Relaxed structures: TiV3

In TiV3, every V atom was replaced by Nb, Ta or W. Each began in the structure of TiV3, and the atoms and the lattice relaxed within its symmetry.

TiV3 (P4/nmm), relaxed in PBEsol (our DFT code):
{"group": "P4/nmm", "origin": 2, "cell": {"a": 2.977, "c": 12.513}, "sites": [["Ti", "2c", 0.25, 0.25, 0.9229], ["V", "2c", 0.25, 0.25, 0.2104], ["V", "2c", 0.25, 0.25, 0.4404], ["V", "2c", 0.25, 0.25, 0.6778]]}

TiV3 (P4/nmm), relaxed in vdW-DF3-opt2 (Quantum ESPRESSO):
{"group": "P4/nmm", "origin": 2, "cell": {"a": 2.988, "c": 12.556}, "sites": [["Ti", "2c", 0.25, 0.25, 0.9231], ["V", "2c", 0.25, 0.25, 0.2103], ["V", "2c", 0.25, 0.25, 0.4404], ["V", "2c", 0.25, 0.25, 0.6779]]}

TiV3 (P4/nmm), relaxed in LDA (GPAW):
{"group": "P4/nmm", "origin": 2, "cell": {"a": 2.952, "c": 12.321}, "sites": [["Ti", "2c", 0.25, 0.25, 0.9235], ["V", "2c", 0.25, 0.25, 0.2089], ["V", "2c", 0.25, 0.25, 0.4405], ["V", "2c", 0.25, 0.25, 0.6785]]}

TiV3 (P4/nmm), relaxed in HSEsol (our DFT code):
{"group": "P4/nmm", "origin": 2, "cell": {"a": 2.986, "c": 12.325}, "sites": [["Ti", "2c", 0.25, 0.25, 0.9202], ["V", "2c", 0.25, 0.25, 0.2146], ["V", "2c", 0.25, 0.25, 0.44], ["V", "2c", 0.25, 0.25, 0.6772]]}

TiV3 (P4/nmm), relaxed in HSE06 (our DFT code):
{"group": "P4/nmm", "origin": 2, "cell": {"a": 3.01, "c": 12.466}, "sites": [["Ti", "2c", 0.25, 0.25, 0.9195], ["V", "2c", 0.25, 0.25, 0.2146], ["V", "2c", 0.25, 0.25, 0.4401], ["V", "2c", 0.25, 0.25, 0.6765]]}

TiNb3 (P4/nmm), relaxed in vdW-DF3-opt2 (Quantum ESPRESSO):
{"group": "P4/nmm", "origin": 2, "cell": {"a": 3.284, "c": 12.956}, "sites": [["Nb", "2c", 0.25, 0.25, 0.1843], ["Nb", "2c", 0.25, 0.25, 0.4365], ["Nb", "2c", 0.25, 0.25, 0.6911], ["Ti", "2c", 0.25, 0.25, 0.9357]]}

TiNb3 (P4/nmm), relaxed in LDA (GPAW):
{"group": "P4/nmm", "origin": 2, "cell": {"a": 3.233, "c": 12.81}, "sites": [["Nb", "2c", 0.25, 0.25, 0.1846], ["Nb", "2c", 0.25, 0.25, 0.4367], ["Nb", "2c", 0.25, 0.25, 0.6909], ["Ti", "2c", 0.25, 0.25, 0.9357]]}

TiNb3 (P4/nmm), relaxed in r2SCAN (our DFT code):
{"group": "P4/nmm", "origin": 2, "cell": {"a": 3.302, "c": 13.051}, "sites": [["Nb", "2c", 0.25, 0.25, 0.1854], ["Nb", "2c", 0.25, 0.25, 0.4365], ["Nb", "2c", 0.25, 0.25, 0.6907], ["Ti", "2c", 0.25, 0.25, 0.9351]]}

TiNb3 (P4/nmm), relaxed in HSEsol (our DFT code):
{"group": "P4/nmm", "origin": 2, "cell": {"a": 3.271, "c": 12.859}, "sites": [["Nb", "2c", 0.25, 0.25, 0.185], ["Nb", "2c", 0.25, 0.25, 0.4366], ["Nb", "2c", 0.25, 0.25, 0.6907], ["Ti", "2c", 0.25, 0.25, 0.9347]]}

TiNb3 (P4/nmm), relaxed in HSE06 (our DFT code):
{"group": "P4/nmm", "origin": 2, "cell": {"a": 3.297, "c": 12.954}, "sites": [["Nb", "2c", 0.25, 0.25, 0.1857], ["Nb", "2c", 0.25, 0.25, 0.4365], ["Nb", "2c", 0.25, 0.25, 0.6904], ["Ti", "2c", 0.25, 0.25, 0.9341]]}

TiTa3 (P4/nmm), relaxed in PBEsol (our DFT code):
{"group": "P4/nmm", "origin": 2, "cell": {"a": 3.271, "c": 12.999}, "sites": [["Ta", "2c", 0.25, 0.25, 0.1841], ["Ta", "2c", 0.25, 0.25, 0.4365], ["Ta", "2c", 0.25, 0.25, 0.6906], ["Ti", "2c", 0.25, 0.25, 0.9362]]}

TiTa3 (P4/nmm), relaxed in r2SCAN (our DFT code):
{"group": "P4/nmm", "origin": 2, "cell": {"a": 3.299, "c": 13.119}, "sites": [["Ta", "2c", 0.25, 0.25, 0.186], ["Ta", "2c", 0.25, 0.25, 0.4365], ["Ta", "2c", 0.25, 0.25, 0.6899], ["Ti", "2c", 0.25, 0.25, 0.935]]}

TiTa3 (P4/nmm), relaxed in HSE06 (our DFT code):
{"group": "P4/nmm", "origin": 2, "cell": {"a": 3.299, "c": 13.216}, "sites": [["Ta", "2c", 0.25, 0.25, 0.1868], ["Ta", "2c", 0.25, 0.25, 0.4364], ["Ta", "2c", 0.25, 0.25, 0.69], ["Ti", "2c", 0.25, 0.25, 0.9322]]}

TiW3 (P4/nmm), relaxed in PBEsol (our DFT code):
{"group": "P4/nmm", "origin": 2, "cell": {"a": 3.147, "c": 12.743}, "sites": [["Ti", "2c", 0.25, 0.25, 0.9307], ["W", "2c", 0.25, 0.25, 0.1916], ["W", "2c", 0.25, 0.25, 0.4397], ["W", "2c", 0.25, 0.25, 0.687]]}

TiW3 (P4/nmm), relaxed in r2SCAN (our DFT code):
{"group": "P4/nmm", "origin": 2, "cell": {"a": 3.166, "c": 12.841}, "sites": [["Ti", "2c", 0.25, 0.25, 0.9291], ["W", "2c", 0.25, 0.25, 0.1932], ["W", "2c", 0.25, 0.25, 0.44], ["W", "2c", 0.25, 0.25, 0.6863]]}

TiW3 (P4/nmm), relaxed in HSE06 (our DFT code):
{"group": "P4/nmm", "origin": 2, "cell": {"a": 3.166, "c": 12.787}, "sites": [["Ti", "2c", 0.25, 0.25, 0.9281], ["W", "2c", 0.25, 0.25, 0.1932], ["W", "2c", 0.25, 0.25, 0.4401], ["W", "2c", 0.25, 0.25, 0.6861]]}

TiTa3 (P4/nmm), held on the lattice of TiV3, relaxed in PBEsol (our DFT code):
{"group": "P4/nmm", "origin": 2, "cell": {"a": 2.977, "c": 12.513}, "sites": [["Ta", "2c", 0.25, 0.25, 0.1779], ["Ta", "2c", 0.25, 0.25, 0.4357], ["Ta", "2c", 0.25, 0.25, 0.6932], ["Ti", "2c", 0.25, 0.25, 0.9413]]}

TiTa3 (P4/nmm), held on the lattice of TiV3, relaxed in r2SCAN (our DFT code):
{"group": "P4/nmm", "origin": 2, "cell": {"a": 3.003, "c": 12.64}, "sites": [["Ta", "2c", 0.25, 0.25, 0.1792], ["Ta", "2c", 0.25, 0.25, 0.4358], ["Ta", "2c", 0.25, 0.25, 0.6926], ["Ti", "2c", 0.25, 0.25, 0.9405]]}

TiTa3 (P4/nmm), held on the lattice of TiV3, relaxed in HSE06 (our DFT code):
{"group": "P4/nmm", "origin": 2, "cell": {"a": 3.009, "c": 12.47}, "sites": [["Ta", "2c", 0.25, 0.25, 0.1783], ["Ta", "2c", 0.25, 0.25, 0.4352], ["Ta", "2c", 0.25, 0.25, 0.6938], ["Ti", "2c", 0.25, 0.25, 0.9404]]}
